Crystal record: Co2Pt3Si10 (I4/mmm)

This crystal was modelled from Co2Ni3Si10 (I4/mmm; itself made from NiSi2 by substitution) by replacing Ni by Pt.

How was it computed?
We optimised the atoms and lattice with plane-wave PBEsol, keeping the symmetry. For comparison we relaxed it with the machine-learned potential SevenNet-l3i5 and r2SCAN+rVV10.

Computing times, on virtual CPUs of a shared Intel Xeon (Granite Rapids) server
Method | k-points | One run
PBEsol | 8×8×8 | 2.3 min on 1 CPU
r2SCAN+rVV10 | 8×8×8 | 2.2 min on 6 CPUs
SevenNet-l3i5 | n/a | 1.1 s on 1 CPU
One run is the wall time to compute the 15-atom cell from scratch, at fixed geometry with those k-points, plus any analysis of its bands, orbitals and charges, which differs between methods.

The density of states is a broadened average over interpolated bands, and can be 20% or more from the value at the Fermi level itself. The properties listed below are for a state with no moment on Co.

Where are the atoms?
The crystal is tetragonal (I4/mmm). Its primitive cell in POSCAR format:
Co2Pt3Si10
1.0
0 -3.8725 0
-3.8725 0 0
1.9362 -1.9362 -14.4617
Si Co Pt
10 2 3
Direct
0.25 0.25 0.5
0.339 0.161 0.322
0.839 0.661 0.322
0.9462 0.5538 0.1075
0.4462 0.0538 0.1075
0.5538 0.9462 0.8925
0.0538 0.4462 0.8925
0.161 0.339 0.678
0.661 0.839 0.678
0.75 0.75 0.5
0.7042 0.2958 0.5916
0.2958 0.7042 0.4084
0.8939 0.1061 0.2123
0.5 0.5 0
0.1061 0.8939 0.7877

What is known of its stability?
At 0 K, SevenNet-l3i5 finds no imaginary vibration in a supercell of 60 atoms.

What does the calculation predict?
Method | Formation energy (eV/atom) | Volume per atom (Å³) | Bulk modulus (GPa) | Density of states within 0.4 eV of E_F (states/eV per atom)
PBEsol | −0.539 | 14.46 | n/a | 0.19
SevenNet-l3i5 | −0.485 | 14.70 | 151 | n/a
r2SCAN+rVV10 | −0.431 | 14.40 | n/a | 0.17

It has no band gap in PBEsol.